Relaxed structures: Cd4ZnTe5

Biaxial strain was applied to Cd4ZnTe5 in the (001) plane. Positive strain is tensile. The atoms and the rest of the lattice relaxed, so that the only stress is the imposed one.

Cd4ZnTe5 (Imm2), -1.5% biaxial strain in the (001) plane, relaxed in PBE:
{"group": "Imm2", "cell": {"a": 4.542, "b": 22.754, "c": 6.653}, "sites": [["Cd", "4d", 0, 0.0962, 0.9986], ["Cd", "4d", 0, 0.3025, 0.0011], ["Te", "2a", 0, 0, 0.7218], ["Te", "4d", 0, 0.1997, 0.7575], ["Te", "4d", 0, 0.4057, 0.758], ["Zn", "2b", 0, 0.5, 0.9979]]}

Cd4ZnTe5 (Imm2), -3% biaxial strain in the (001) plane, relaxed in PBE:
{"group": "Imm2", "cell": {"a": 4.473, "b": 22.408, "c": 6.772}, "sites": [["Cd", "4d", 0, 0.0961, 0.9986], ["Cd", "4d", 0, 0.3025, 0.001], ["Te", "2a", 0, 0, 0.7218], ["Te", "4d", 0, 0.1996, 0.7574], ["Te", "4d", 0, 0.4057, 0.758], ["Zn", "2b", 0, 0.5, 0.9982]]}

Cd4ZnTe5 (Imm2), -4.5% biaxial strain in the (001) plane, relaxed in PBE:
{"group": "Imm2", "cell": {"a": 4.403, "b": 22.061, "c": 6.889}, "sites": [["Cd", "4d", 0, 0.0959, 0.0014], ["Cd", "4d", 0, 0.3024, 0.999], ["Te", "2a", 0, 0, 0.2784], ["Te", "4d", 0, 0.1996, 0.2425], ["Te", "4d", 0, 0.4057, 0.242], ["Zn", "2b", 0, 0.5, 0.0018]]}

Cd4ZnTe5 (Imm2), -4.5% biaxial strain in the (001) plane, other dimensions held, relaxed in PBE:
{"group": "Imm2", "cell": {"a": 4.403, "b": 22.061, "c": 6.533}, "sites": [["Cd", "4d", 0, 0.096, 0.9982], ["Cd", "4d", 0, 0.303, 0.0006], ["Te", "2a", 0, 0, 0.7205], ["Te", "4d", 0, 0.1998, 0.7584], ["Te", "4d", 0, 0.4061, 0.7577], ["Zn", "2b", 0, 0.5, 0.9998]]}
